Relaxed structures: Mg3ZrPt2

One point defect at a time was put into Mg3ZrPt2: Mg vacancy (next to 8 Mg, 5 Pt and 2 Zr); Mg-on-Pt antisite (next to 5 Mg and 4 Zr). The perfect cell has 24 atoms. Its lattice was held, and the atoms relaxed.

Mg3ZrPt2 (Pmc21), relaxed in r2SCAN+D3(BJ)-ATM:
{"group": "Pmc2_1", "cell": {"a": 4.182, "b": 8.133, "c": 6.505}, "sites": [["Mg", "2a", 0, 0.083, 0.0004], ["Mg", "2a", 0, 0.2947, 0.5988], ["Mg", "2b", 0.5, 0.1876, 0.3164], ["Pt", "2a", 0, 0.3942, 0.2074], ["Pt", "2b", 0.5, 0.1289, 0.7224], ["Zr", "2b", 0.5, 0.4192, 0.9277]]}

A neutral Mg vacancy (next to 8 Mg, 5 Pt and 2 Zr) in Mg3ZrPt2 (Pmc21), 24-atom cell, relaxed in r2SCAN:
23
Lattice="4.1946 0 6.5387 -4.1946 0 6.5387 0 -8.1622 0" pbc="T T T"
Mg 0 -2.47 0.63
Pt 0 -5.011 1.333
Mg 0 -0.656 3.367
Mg 0 -5.812 3.898
Pt -2.164 -7.082 4.608
Pt 2.164 -7.082 4.608
Pt 0 -3.236 4.736
Mg -2.092 -1.468 5.399
Mg 2.092 -1.468 5.399
Zr -2.101 -4.724 6.021
Zr 2.101 -4.724 6.021
Mg 0 -2.253 7.263
Pt 0 -4.809 7.873
Pt -2.196 -1.131 8.125
Pt 2.196 -1.131 8.125
Mg -1.96 -6.678 8.45
Mg 1.96 -6.678 8.45
Zr -2.137 -3.47 9.366
Zr 2.137 -3.47 9.366
Mg 0 -0.69 9.871
Mg 0 -5.715 10.393
Pt 0 -3.215 11.167
Mg 0 -7.487 13.048

A neutral Mg vacancy (next to 8 Mg, 5 Pt and 2 Zr) in Mg3ZrPt2 (Pmc21), 24-atom cell, relaxed in PBEsol:
23
Lattice="4.1841 0 6.4581 -4.1841 0 6.4581 0 -8.1641 0" pbc="T T T"
Mg 0 -2.471 0.631
Pt 0 -5.015 1.336
Mg 0 -0.647 3.368
Mg 0 -5.833 3.905
Pt -2.179 -7.088 4.558
Pt 2.179 -7.088 4.558
Pt 0 -3.263 4.697
Mg -2.087 -1.477 5.335
Mg 2.087 -1.477 5.335
Zr -2.144 -4.707 5.927
Zr 2.144 -4.707 5.927
Mg 0 -2.229 7.199
Pt 0 -4.792 7.705
Pt -2.202 -1.134 8.068
Pt 2.202 -1.134 8.068
Mg -1.931 -6.679 8.3
Mg 1.931 -6.679 8.3
Zr -2.148 -3.499 9.238
Zr 2.148 -3.499 9.238
Mg 0 -0.663 9.762
Mg 0 -5.7 10.224
Pt 0 -3.205 11.001
Mg 0 -7.497 12.902

A neutral Mg vacancy (next to 8 Mg, 5 Pt and 2 Zr) in Mg3ZrPt2 (Pmc21), 24-atom cell, relaxed in r2SCAN+D3(BJ)-ATM:
23
Lattice="4.1819 0 6.5053 -4.1819 0 6.5053 0 -8.1329 0" pbc="T T T"
Mg 0 -2.46 0.627
Pt 0 -4.996 1.33
Mg 0 -0.652 3.36
Mg 0 -5.797 3.883
Pt -2.157 -7.065 4.585
Pt 2.157 -7.065 4.585
Pt 0 -3.225 4.715
Mg -2.088 -1.467 5.37
Mg 2.088 -1.467 5.37
Zr -2.098 -4.706 5.989
Zr 2.098 -4.706 5.989
Mg 0 -2.231 7.227
Pt 0 -4.787 7.829
Pt -2.194 -1.118 8.084
Pt 2.194 -1.118 8.084
Mg -1.948 -6.652 8.401
Mg 1.948 -6.652 8.401
Zr -2.133 -3.46 9.315
Zr 2.133 -3.46 9.315
Mg 0 -0.682 9.822
Mg 0 -5.698 10.34
Pt 0 -3.201 11.106
Mg 0 -7.468 12.988

A neutral Mg-on-Pt antisite (next to 5 Mg and 4 Zr) in Mg3ZrPt2 (Pmc21), 24-atom cell, relaxed in r2SCAN:
24
Lattice="4.1946 0 6.5387 -4.1946 0 6.5387 0 -8.1622 0" pbc="T T T"
Mg 0 -2.418 0.525
Pt 0 -4.956 1.422
Mg 0 -0.66 3.319
Mg 0 -5.763 4.076
Pt -2.12 -7.109 4.754
Pt 2.12 -7.109 4.754
Pt 0 -3.284 4.863
Mg -2.096 -1.535 5.337
Mg 2.096 -1.535 5.337
Zr -2.336 -4.681 5.959
Zr 2.336 -4.681 5.959
Mg 0 -7.633 6.508
Mg 0 -2.31 7.332
Mg 0 -4.942 7.752
Pt -2.178 -1.051 7.981
Pt 2.178 -1.051 7.981
Mg -2.214 -6.671 8.638
Mg 2.214 -6.671 8.638
Zr -2.295 -3.366 9.369
Zr 2.295 -3.366 9.369
Mg 0 -0.622 9.78
Mg 0 -5.812 10.397
Pt 0 -3.206 10.948
Mg 0 -7.513 13.07

A neutral Mg-on-Pt antisite (next to 5 Mg and 4 Zr) in Mg3ZrPt2 (Pmc21), 24-atom cell, relaxed in PBEsol:
24
Lattice="4.1841 0 6.4581 -4.1841 0 6.4581 0 -8.1641 0" pbc="T T T"
Mg 0 -7.519 0
Mg 0 -2.406 0.516
Pt 0 -4.948 1.402
Mg 0 -0.654 3.296
Mg 0 -5.772 4.046
Pt -2.125 -7.113 4.706
Pt 2.125 -7.113 4.706
Pt 0 -3.306 4.847
Mg -2.079 -1.544 5.276
Mg 2.079 -1.544 5.276
Zr -2.373 -4.666 5.852
Zr 2.373 -4.666 5.852
Mg 0 -7.677 6.443
Mg 0 -2.319 7.316
Mg 0 -4.955 7.553
Pt -2.174 -1.049 7.918
Pt 2.174 -1.049 7.918
Mg -2.206 -6.657 8.511
Mg 2.206 -6.657 8.511
Zr -2.318 -3.386 9.252
Zr 2.318 -3.386 9.252
Mg 0 -0.59 9.7
Mg 0 -5.799 10.214
Pt 0 -3.196 10.771

A neutral Mg-on-Pt antisite (next to 5 Mg and 4 Zr) in Mg3ZrPt2 (Pmc21), 24-atom cell, relaxed in r2SCAN+D3(BJ)-ATM:
24
Lattice="4.1819 0 6.5053 -4.1819 0 6.5053 0 -8.1329 0" pbc="T T T"
Mg 0 -2.407 0.517
Pt 0 -4.942 1.414
Mg 0 -0.653 3.304
Mg 0 -5.748 4.054
Pt -2.113 -7.091 4.731
Pt 2.113 -7.091 4.731
Pt 0 -3.274 4.842
Mg -2.088 -1.533 5.307
Mg 2.088 -1.533 5.307
Zr -2.323 -4.664 5.93
Zr 2.323 -4.664 5.93
Mg 0 -7.608 6.482
Mg 0 -2.301 7.302
Mg 0 -4.923 7.715
Pt -2.173 -1.039 7.937
Pt 2.173 -1.039 7.937
Mg -2.202 -6.642 8.592
Mg 2.202 -6.642 8.592
Zr -2.289 -3.357 9.318
Zr 2.289 -3.357 9.318
Mg 0 -0.612 9.734
Mg 0 -5.792 10.347
Pt 0 -3.19 10.884
Mg 0 -7.49 13.009
